Relaxed structures: ZrMoTe4

Biaxial strain was applied to ZrMoTe4 in the (0001) plane. Positive strain is tensile. The atoms and the rest of the lattice relaxed, so that the only stress is the imposed one.

ZrMoTe4 (P-6m2), +1.5% biaxial strain in the (0001) plane, relaxed in rev-vdW-DF2 (Quantum ESPRESSO):
{"group": "P-6m2", "cell": {"a": 3.768, "c": 13.838}, "sites": [["Mo", "1e", "2/3", "1/3", 0], ["Te", "2g", 0, 0, 0.1256], ["Te", "2i", "2/3", "1/3", 0.3624], ["Zr", "1b", 0, 0, 0.5]]}

ZrMoTe4 (P-6m2), +3% biaxial strain in the (0001) plane, relaxed in rev-vdW-DF2 (Quantum ESPRESSO):
{"group": "P-6m2", "cell": {"a": 3.824, "c": 13.736}, "sites": [["Mo", "1e", "2/3", "1/3", 0], ["Te", "2g", 0, 0, 0.1252], ["Te", "2i", "2/3", "1/3", 0.3628], ["Zr", "1b", 0, 0, 0.5]]}

ZrMoTe4 (P-6m2), +4.5% biaxial strain in the (0001) plane, relaxed in rev-vdW-DF2 (Quantum ESPRESSO):
{"group": "P-6m2", "cell": {"a": 3.88, "c": 13.63}, "sites": [["Mo", "1e", "2/3", "1/3", 0], ["Te", "2g", 0, 0, 0.1249], ["Te", "2i", "2/3", "1/3", 0.3631], ["Zr", "1b", 0, 0, 0.5]]}

ZrMoTe4 (P-6m2), +4.5% biaxial strain in the (0001) plane, other dimensions held, relaxed in rev-vdW-DF2 (Quantum ESPRESSO):
{"group": "P-6m2", "cell": {"a": 3.88, "c": 13.97}, "sites": [["Mo", "1e", "2/3", "1/3", 0], ["Te", "2g", 0, 0, 0.1223], ["Te", "2i", "2/3", "1/3", 0.3659], ["Zr", "1b", 0, 0, 0.5]]}
